Tetragonal Hf2RuNiBi2 from first principles

This crystal was built from Zr2FeNiBi2 (I-42d) by replacing Fe by Ru, then replacing Zr by Hf.

Method
HSE06: hybrid DFT (our DFT code), gave the structure
r2SCAN: meta-GGA DFT (our DFT code), relaxed for itself
SevenNet-0: machine-learned potential, relaxed for itself

Computing times, on virtual CPUs of a shared AMD EPYC server
Method | k-points | One run
HSE06 (our DFT code) | 3×3×3 | 96 s on 2 CPUs
r2SCAN (our DFT code) | 5×5×5 | 95 s on 1 CPU
HLE17 (VASP) | 5×5×5 | not given
mBJ (VASP) | 5×5×5 | not given
LC-ωPBE (our DFT code) | 3×3×3 | 1.9 min on 2 CPUs
SevenNet-0 | n/a | under 1 s on 1 CPU
One run is the wall time to compute the 12-atom cell from scratch, at fixed geometry with those k-points, plus any analysis of its bands, orbitals and charges, which differs between methods. Semilocal runs correct the energies, forces and stresses of HSE06 (our DFT code) and LC-ωPBE (our DFT code) for a coarse k-mesh, and a single run's time leaves them out.

The properties listed below are for a state with no moment on Ni. Spin-orbit coupling is left out of the properties listed below, though the crystal holds Bi. The HSE06 k-mesh is coarse, which can put its gap about 0.05 eV off.

Properties
Property | Method and value
Band gap (eV) | HSE06 gives 0.63, r2SCAN gives 0.48
Formation energy (eV/atom) | HSE06 gives −0.541, r2SCAN gives −0.431, SevenNet-0 gives −0.363
Volume per atom (Å³) | HSE06 gives 20.67, r2SCAN gives 20.83, SevenNet-0 gives 21.37
Bulk modulus (GPa) | HSE06 gives 134, r2SCAN gives 131, SevenNet-0 gives 125

In HSE06 the gap is indirect. LC-ωPBE typically makes a semiconductor's gap 4.5 eV too wide. The hybrid LC-ωPBE in our DFT code disagrees on the band gap, giving 4.32 eV. WC in the program GPAW has no result, as it didn't converge within the allowed steps.

Stability
At 0 K, PBEsol in our DFT code finds no imaginary vibration at the zone centre.

Structure
The crystal is tetragonal (I-42d). Its primitive cell in extended XYZ format, in Å:
12
Lattice="-3.1443 3.1443 6.2709 3.1443 -3.1443 6.2709 3.1443 3.1443 -6.2709" pbc="T T T"
Ru 0 3.144 3.135
Ru 0 0 0
Ni 3.144 0 3.135
Ni 0 0 6.271
Hf 1.572 1.607 4.703
Hf 1.607 -1.572 7.839
Hf 1.572 1.537 -1.568
Hf 1.537 4.716 1.568
Bi 1.572 -1.504 4.703
Bi 1.64 1.572 1.568
Bi 1.572 4.649 -1.568
Bi 1.504 1.572 7.839